Relaxed structures: CsAcSeTe

In CsAcSeTe, every Ac atom was replaced by Sc, Y, La or Lu. Each began in the structure of CsAcSeTe, and the atoms and the lattice relaxed within its symmetry.

CsAcSeTe (R3m), relaxed in r2SCAN+D3(BJ)-ATM+SOC (our DFT code):
{"group": "R3m", "cell": {"a": 4.73, "c": 25.976}, "sites": [["Ac", "3a", 0, 0, 0.4915], ["Cs", "3a", 0, 0, 0.0003], ["Se", "3a", 0, 0, 0.7644], ["Te", "3a", 0, 0, 0.2318]]}

CsAcSeTe (R3m), relaxed in MS-B86bl (VASP):
{"group": "R3m", "cell": {"a": 4.781, "c": 26.488}, "sites": [["Ac", "3a", 0, 0, 0.5082], ["Cs", "3a", 0, 0, 0.0003], ["Se", "3a", 0, 0, 0.2333], ["Te", "3a", 0, 0, 0.7701]]}

CsScSeTe (R3m), relaxed in optB88-vdW (VASP):
{"group": "R3m", "cell": {"a": 4.182, "c": 25.633}, "sites": [["Cs", "3a", 0, 0, 0.0019], ["Sc", "3a", 0, 0, 0.4915], ["Se", "3a", 0, 0, 0.7705], ["Te", "3a", 0, 0, 0.2241]]}

CsScSeTe (R3m), relaxed in r2SCAN+D3(BJ)-ATM+SOC (our DFT code):
{"group": "R3m", "cell": {"a": 4.163, "c": 25.637}, "sites": [["Cs", "3a", 0, 0, 0.0018], ["Sc", "3a", 0, 0, 0.4916], ["Se", "3a", 0, 0, 0.7707], ["Te", "3a", 0, 0, 0.2239]]}

CsScSeTe (R3m), relaxed in MS-B86bl (VASP):
{"group": "R3m", "cell": {"a": 4.249, "c": 25.973}, "sites": [["Cs", "3a", 0, 0, 0.9985], ["Sc", "3a", 0, 0, 0.5081], ["Se", "3a", 0, 0, 0.2283], ["Te", "3a", 0, 0, 0.7771]]}

CsYSeTe (R3m), relaxed in r2SCAN (our DFT code):
{"group": "R3m", "cell": {"a": 4.385, "c": 25.968}, "sites": [["Cs", "3a", 0, 0, 0.999], ["Se", "3a", 0, 0, 0.2316], ["Te", "3a", 0, 0, 0.7732], ["Y", "3a", 0, 0, 0.5082]]}

CsYSeTe (R3m), relaxed in PBEsol (our DFT code):
{"group": "R3m", "cell": {"a": 4.317, "c": 25.549}, "sites": [["Cs", "3a", 0, 0, 0.0009], ["Se", "3a", 0, 0, 0.7677], ["Te", "3a", 0, 0, 0.2277], ["Y", "3a", 0, 0, 0.4917]]}

CsYSeTe (R3m), relaxed in optB88-vdW (VASP):
{"group": "R3m", "cell": {"a": 4.369, "c": 25.84}, "sites": [["Cs", "3a", 0, 0, 0.0011], ["Se", "3a", 0, 0, 0.7677], ["Te", "3a", 0, 0, 0.2275], ["Y", "3a", 0, 0, 0.4917]]}

CsYSeTe (R3m), relaxed in r2SCAN+D3(BJ)-ATM+SOC (our DFT code):
{"group": "R3m", "cell": {"a": 4.359, "c": 25.86}, "sites": [["Cs", "3a", 0, 0, 0.9989], ["Se", "3a", 0, 0, 0.232], ["Te", "3a", 0, 0, 0.7728], ["Y", "3a", 0, 0, 0.5082]]}

CsYSeTe (R3m), relaxed in MS-B86bl (VASP):
{"group": "R3m", "cell": {"a": 4.434, "c": 26.257}, "sites": [["Cs", "3a", 0, 0, 0.9993], ["Se", "3a", 0, 0, 0.2307], ["Te", "3a", 0, 0, 0.774], ["Y", "3a", 0, 0, 0.5081]]}

CsLaSeTe (R3m), relaxed in optB88-vdW (VASP):
{"group": "R3m", "cell": {"a": 4.597, "c": 25.832}, "sites": [["Cs", "3a", 0, 0, 0.9994], ["La", "3a", 0, 0, 0.5086], ["Se", "3a", 0, 0, 0.2342], ["Te", "3a", 0, 0, 0.7699]]}

CsLaSeTe (R3m), relaxed in r2SCAN+D3(BJ)-ATM+SOC (our DFT code):
{"group": "R3m", "cell": {"a": 4.591, "c": 25.873}, "sites": [["Cs", "3a", 0, 0, 0.0005], ["La", "3a", 0, 0, 0.4915], ["Se", "3a", 0, 0, 0.7662], ["Te", "3a", 0, 0, 0.2298]]}

CsLaSeTe (R3m), relaxed in MS-B86bl (VASP):
{"group": "R3m", "cell": {"a": 4.654, "c": 26.321}, "sites": [["Cs", "3a", 0, 0, 0.0001], ["La", "3a", 0, 0, 0.5083], ["Se", "3a", 0, 0, 0.2318], ["Te", "3a", 0, 0, 0.7718]]}

CsLuSeTe (R3m), relaxed in r2SCAN (our DFT code):
{"group": "R3m", "cell": {"a": 4.304, "c": 25.908}, "sites": [["Cs", "3a", 0, 0, 0.0012], ["Lu", "3a", 0, 0, 0.4919], ["Se", "3a", 0, 0, 0.7694], ["Te", "3a", 0, 0, 0.2256]]}

CsLuSeTe (R3m), relaxed in PBEsol (our DFT code):
{"group": "R3m", "cell": {"a": 4.244, "c": 25.495}, "sites": [["Cs", "3a", 0, 0, 0.9989], ["Lu", "3a", 0, 0, 0.5083], ["Se", "3a", 0, 0, 0.2313], ["Te", "3a", 0, 0, 0.7735]]}

CsLuSeTe (R3m), relaxed in optB88-vdW (VASP):
{"group": "R3m", "cell": {"a": 4.303, "c": 25.783}, "sites": [["Cs", "3a", 0, 0, 0.9988], ["Lu", "3a", 0, 0, 0.5082], ["Se", "3a", 0, 0, 0.2314], ["Te", "3a", 0, 0, 0.7737]]}

CsLuSeTe (R3m), relaxed in r2SCAN+D3(BJ)-ATM+SOC (our DFT code):
{"group": "R3m", "cell": {"a": 4.276, "c": 25.802}, "sites": [["Cs", "3a", 0, 0, 0.0012], ["Lu", "3a", 0, 0, 0.4918], ["Se", "3a", 0, 0, 0.7691], ["Te", "3a", 0, 0, 0.2259]]}

CsLuSeTe (R3m), relaxed in MS-B86bl (VASP):
{"group": "R3m", "cell": {"a": 4.343, "c": 26.16}, "sites": [["Cs", "3a", 0, 0, 0.0008], ["Lu", "3a", 0, 0, 0.4921], ["Se", "3a", 0, 0, 0.7705], ["Te", "3a", 0, 0, 0.2246]]}

CsYSeTe (R3m), held on the lattice of CsAcSeTe, relaxed in r2SCAN (our DFT code):
{"group": "R3m", "cell": {"a": 4.759, "c": 26.11}, "sites": [["Cs", "3a", 0, 0, 0.0006], ["Se", "3a", 0, 0, 0.7727], ["Te", "3a", 0, 0, 0.2225], ["Y", "3a", 0, 0, 0.4922]]}

CsYSeTe (R3m), held on the lattice of CsAcSeTe, relaxed in PBEsol (our DFT code):
{"group": "R3m", "cell": {"a": 4.689, "c": 25.65}, "sites": [["Cs", "3a", 0, 0, 0.9999], ["Se", "3a", 0, 0, 0.2273], ["Te", "3a", 0, 0, 0.7769], ["Y", "3a", 0, 0, 0.508]]}

CsYSeTe (R3m), held on the lattice of CsAcSeTe, relaxed in optB88-vdW (VASP):
{"group": "R3m", "cell": {"a": 4.735, "c": 25.92}, "sites": [["Cs", "3a", 0, 0, 0.9992], ["Se", "3a", 0, 0, 0.2282], ["Te", "3a", 0, 0, 0.7766], ["Y", "3a", 0, 0, 0.508]]}

CsYSeTe (R3m), held on the lattice of CsAcSeTe, relaxed in r2SCAN+D3(BJ)-ATM+SOC (our DFT code):
{"group": "R3m", "cell": {"a": 4.73, "c": 25.974}, "sites": [["Cs", "3a", 0, 0, 0.9993], ["Se", "3a", 0, 0, 0.2278], ["Te", "3a", 0, 0, 0.777], ["Y", "3a", 0, 0, 0.5079]]}

CsYSeTe (R3m), held on the lattice of CsAcSeTe, relaxed in MS-B86bl (VASP):
{"group": "R3m", "cell": {"a": 4.782, "c": 26.487}, "sites": [["Cs", "3a", 0, 0, 0.0002], ["Se", "3a", 0, 0, 0.7737], ["Te", "3a", 0, 0, 0.2218], ["Y", "3a", 0, 0, 0.4924]]}
